Relaxed structures: Be3Nb

One point defect at a time was put into Be3Nb: Be vacancy (site 3 of 3); Nb vacancy (16-fold site). The perfect cell has 48 atoms. Its lattice was held, and the atoms relaxed.

Be3Nb (R-3m), relaxed in r2SCAN+D3(BJ)-ATM:
{"group": "R-3m", "cell": {"a": 4.546, "c": 20.923}, "sites": [["Be", "3b", 0, 0, 0.5], ["Be", "6c", 0, 0, 0.3343], ["Be", "18h", 0.0054, 0.5027, 0.9188], ["Nb", "3a", 0, 0, 0], ["Nb", "6c", 0, 0, 0.1398]]}

A neutral Be vacancy (site 3 of 3) in Be3Nb (R-3m), 48-atom cell, relaxed in r2SCAN:
47
Lattice="-4.5625 -2.6341 6.9996 0 -5.2683 -6.9996 4.5625 -2.6341 6.9996" pbc="T T T"
Nb -0.025 -5.254 -4.115
Be -2.28 -6.585 -3.499
Be 0 -2.636 -3.499
Be -1.193 -5.896 -1.71
Be -0.053 -3.921 -1.71
Be 2.125 -6.495 -0.158
Be 0.118 -5.336 -0.104
Nb 4.522 -7.879 -0.009
Be -2.268 -6.605 -0.012
Nb -2.254 -3.967 0.013
Be 0.024 -2.636 -0.012
Be -2.281 -7.879 1.729
Be 2.264 -7.87 1.678
Be -3.395 -5.931 1.711
Be -1.15 -5.938 1.698
Be 1.147 -5.93 1.669
Be 3.385 -5.928 1.678
Be 0.005 -3.937 1.698
Be -1.124 -1.997 1.711
Be 1.12 -1.988 1.729
Nb -0.008 -7.903 2.954
Nb -2.262 -3.962 2.965
Nb 2.277 -3.944 2.954
Be -0.017 -5.258 3.496
Nb 2.283 -6.587 4.043
Nb -2.311 -6.643 4.123
Nb 0.035 -2.579 4.123
Be -1.051 -8.559 5.288
Be 1.134 -8.55 5.312
Be 0.007 -6.599 5.287
Be -3.406 -4.598 5.301
Be -1.159 -4.599 5.297
Be 1.156 -4.609 5.287
Be 3.409 -4.609 5.312
Be -2.284 -2.654 5.301
Be 2.324 -2.713 5.288
Be 0.001 -7.872 7.02
Be 0.034 -5.288 6.983
Be 2.256 -3.967 7.02
Be -2.31 -3.934 7.033
Nb -2.248 -6.53 7.058
Nb -0.031 -2.691 7.058
Be 0.011 -6.57 8.721
Be -1.11 -4.628 8.701
Be 1.133 -4.627 8.721
Be -2.238 -3.976 10.497
Nb 0.005 -5.271 11.07

A neutral Be vacancy (site 3 of 3) in Be3Nb (R-3m), 48-atom cell, relaxed in PBEsol:
47
Lattice="-4.5318 -2.6164 6.9689 0 -5.2329 -6.9689 4.5318 -2.6164 6.9689" pbc="T T T"
Nb -0.023 -5.22 -4.092
Be -2.265 -6.54 -3.483
Be 0 -2.617 -3.483
Be -1.18 -5.855 -1.702
Be -0.052 -3.9 -1.702
Be 2.122 -6.458 -0.143
Be 0.111 -5.297 -0.094
Nb 4.489 -7.825 -0.009
Be -2.25 -6.561 -0.013
Nb -2.237 -3.941 0.012
Be 0.025 -2.62 -0.013
Be -2.266 -7.826 1.718
Be 2.25 -7.818 1.672
Be -3.372 -5.891 1.701
Be -1.143 -5.897 1.689
Be 1.14 -5.891 1.663
Be 3.364 -5.888 1.672
Be 0.004 -3.911 1.689
Be -1.116 -1.984 1.701
Be 1.113 -1.974 1.718
Nb -0.01 -7.85 2.945
Nb 2.262 -3.916 2.945
Nb -2.245 -3.937 2.956
Be -0.017 -5.223 3.481
Nb 2.268 -6.542 4.02
Nb -2.296 -6.598 4.096
Nb 0.034 -2.562 4.096
Be -1.048 -8.503 5.266
Be 1.126 -8.492 5.29
Be 0.006 -6.555 5.266
Be -3.382 -4.568 5.277
Be -1.152 -4.568 5.277
Be 1.148 -4.577 5.266
Be 3.385 -4.578 5.29
Be 2.308 -2.691 5.266
Be -2.267 -2.636 5.277
Be -0.001 -7.819 6.988
Nb -2.232 -6.486 7.024
Be 0.036 -5.253 6.952
Be -2.299 -3.906 7.001
Be 2.239 -3.939 6.988
Nb -0.031 -2.673 7.024
Be 0.01 -6.525 8.682
Be -1.104 -4.596 8.658
Be 1.125 -4.595 8.682
Be -2.226 -3.948 10.452
Nb 0.006 -5.236 11.016

A neutral Be vacancy (site 3 of 3) in Be3Nb (R-3m), 48-atom cell, relaxed in r2SCAN+D3(BJ)-ATM:
47
Lattice="-4.5463 -2.6248 6.9744 0 -5.2497 -6.9744 4.5463 -2.6248 6.9744" pbc="T T T"
Nb -0.025 -5.235 -4.103
Be -2.272 -6.561 -3.486
Be 0 -2.627 -3.486
Be -1.188 -5.874 -1.703
Be -0.054 -3.908 -1.703
Be 2.12 -6.474 -0.155
Be 0.114 -5.315 -0.102
Nb 4.508 -7.852 -0.009
Be -2.258 -6.58 -0.012
Nb -2.248 -3.952 0.014
Be 0.023 -2.628 -0.012
Be -2.273 -7.851 1.72
Be 2.255 -7.842 1.671
Be -3.383 -5.91 1.703
Be -1.146 -5.917 1.691
Be 1.142 -5.909 1.662
Be 3.372 -5.907 1.671
Be 0.005 -3.924 1.691
Be -1.12 -1.99 1.703
Be 1.117 -1.98 1.72
Nb -0.009 -7.875 2.942
Nb 2.269 -3.929 2.942
Nb -2.254 -3.949 2.954
Be -0.017 -5.24 3.483
Nb 2.274 -6.563 4.029
Nb -2.304 -6.623 4.11
Nb 0.037 -2.568 4.11
Be -1.048 -8.53 5.27
Be 1.13 -8.52 5.294
Be 0.007 -6.575 5.27
Be -3.394 -4.582 5.283
Be -1.155 -4.583 5.278
Be 1.151 -4.592 5.27
Be 3.397 -4.593 5.294
Be 2.317 -2.702 5.27
Be -2.275 -2.644 5.283
Be 0.001 -7.845 6.994
Nb -2.24 -6.509 7.031
Be 0.032 -5.268 6.958
Be 2.248 -3.952 6.994
Be -2.301 -3.921 7.007
Nb -0.03 -2.68 7.031
Be 0.011 -6.547 8.689
Be -1.107 -4.611 8.668
Be 1.129 -4.61 8.689
Be -2.231 -3.962 10.459
Nb 0.006 -5.253 11.031

A neutral Nb vacancy (16-fold site) in Be3Nb (R-3m), 48-atom cell, relaxed in r2SCAN:
{"group": "R3m", "cell": {"a": 9.125, "c": 20.999}, "sites": [["Be", "3a", 0, 0, 0.3353], ["Be", "3a", 0, 0, 0.5002], ["Be", "3a", 0, 0, 0.6639], ["Be", "9b", 0.0834, 0.1669, 0.7436], ["Be", "9b", 0.0866, 0.1731, 0.5853], ["Be", "9b", 0.1644, 0.0822, 0.2526], ["Be", "9b", 0.1668, 0.3337, 0.9989], ["Be", "9b", 0.17, 0.3399, 0.6657], ["Be", "9b", 0.17, 0.085, 0.4163], ["Be", "9b", 0.1713, 0.3425, 0.833], ["Be", "18c", 0.0009, 0.252, 0.9192], ["Be", "18c", 0.0018, 0.2508, 0.0811], ["Nb", "3a", 0, 0, 0.1414], ["Nb", "3a", 0, 0, 0.9975], ["Nb", "9b", 0.1668, 0.3336, 0.3353], ["Nb", "9b", 0.1669, 0.3339, 0.1933], ["Nb", "9b", 0.1752, 0.3504, 0.4759]]}

A neutral Nb vacancy (16-fold site) in Be3Nb (R-3m), 48-atom cell, relaxed in PBEsol:
{"group": "R3m", "cell": {"a": 9.064, "c": 20.907}, "sites": [["Be", "3a", 0, 0, 0.3352], ["Be", "3a", 0, 0, 0.5002], ["Be", "3a", 0, 0, 0.6639], ["Be", "9b", 0.0833, 0.1666, 0.7436], ["Be", "9b", 0.0866, 0.1733, 0.5853], ["Be", "9b", 0.1646, 0.0823, 0.2527], ["Be", "9b", 0.1667, 0.3333, 0.999], ["Be", "9b", 0.1699, 0.085, 0.4163], ["Be", "9b", 0.17, 0.3401, 0.6657], ["Be", "9b", 0.1711, 0.3421, 0.8331], ["Be", "18c", 0.0007, 0.2516, 0.9191], ["Be", "18c", 0.0017, 0.2508, 0.0811], ["Nb", "3a", 0, 0, 0.1416], ["Nb", "3a", 0, 0, 0.9982], ["Nb", "9b", 0.1668, 0.3336, 0.3352], ["Nb", "9b", 0.1669, 0.3339, 0.1931], ["Nb", "9b", 0.1752, 0.3504, 0.476]]}

A neutral Nb vacancy (16-fold site) in Be3Nb (R-3m), 48-atom cell, relaxed in r2SCAN+D3(BJ)-ATM:
{"group": "R3m", "cell": {"a": 9.093, "c": 20.923}, "sites": [["Be", "3a", 0, 0, 0.3353], ["Be", "3a", 0, 0, 0.5002], ["Be", "3a", 0, 0, 0.6639], ["Be", "9b", 0.0834, 0.1668, 0.7437], ["Be", "9b", 0.0865, 0.1731, 0.5853], ["Be", "9b", 0.1645, 0.0822, 0.2527], ["Be", "9b", 0.167, 0.3339, 0.9989], ["Be", "9b", 0.1698, 0.3397, 0.6657], ["Be", "9b", 0.1699, 0.085, 0.4163], ["Be", "9b", 0.1712, 0.3423, 0.833], ["Be", "18c", 0.0009, 0.2517, 0.9193], ["Be", "18c", 0.0018, 0.2508, 0.081], ["Nb", "3a", 0, 0, 0.1414], ["Nb", "3a", 0, 0, 0.997], ["Nb", "9b", 0.1668, 0.3336, 0.3353], ["Nb", "9b", 0.1669, 0.3339, 0.1933], ["Nb", "9b", 0.1754, 0.3508, 0.4759]]}
